Trigonal CsAu3SbCl from first principles

This crystal was built from CsAu3PCl (P3m1; itself made from CsAu3S2 by substitution) by replacing P by Sb.

We optimised the atoms and lattice with plane-wave PBE in our DFT code, keeping the symmetry. We then ran the hybrid HSE06@PBE (GPAW) on the result. For comparison we relaxed it with the machine-learned potential PET-MAD-S 1.6+D3(BJ) and r2SCAN+D3(BJ) (VASP).

Computing times, on virtual CPUs of a shared Intel Xeon (Granite Rapids) server
Method | k-points | One run
PBE (our DFT code) | 5×5×4 | 57 s on 1 CPU
r2SCAN+D3(BJ) (VASP) | 5×5×4 | not given
HSE06@PBE (GPAW) | 3×3×3 | not given
PET-MAD-S 1.6+D3(BJ) | n/a | under 1 s on 1 CPU
One run is the wall time to compute the 6-atom cell from scratch, at fixed geometry with those k-points, plus any analysis of its bands, orbitals and charges, which differs between methods.

A machine-learned potential finds that this structure, once disturbed, distorts and gains at least 66 meV per atom.

The crystal is trigonal, P3m1 (No. 156), with a = 6.297 Å, c = 6.256 Å. Its sites are Sb 1b (1/3, 2/3, 0.735); Cl 1c (2/3, 1/3, 0.338); Cs 1a (0, 0, 0.429); Au 3d (0.5141, 0.0282, 0.999).

At 0 K, PBE finds a vibration that is very soft or unstable.

Property | PBE | HSE06@PBE | PET-MAD-S 1.6+D3(BJ) | r2SCAN+D3(BJ)
Band gap (eV) | 0.73 | 1.13 | n/a | 0.90
Formation energy (eV/atom) | −0.364 | n/a | −0.365 | −0.367
Volume per atom (Å³) | 35.80 | n/a | 30.14 | 30.90
Bulk modulus (GPa) | n/a | n/a | 20 | n/a
Harmonic-mean electron mass (m_e) | 0.216 | n/a | n/a | 0.188
Harmonic-mean hole mass (m_e) | 0.32 | n/a | n/a | 0.32

In PBE the gap is indirect.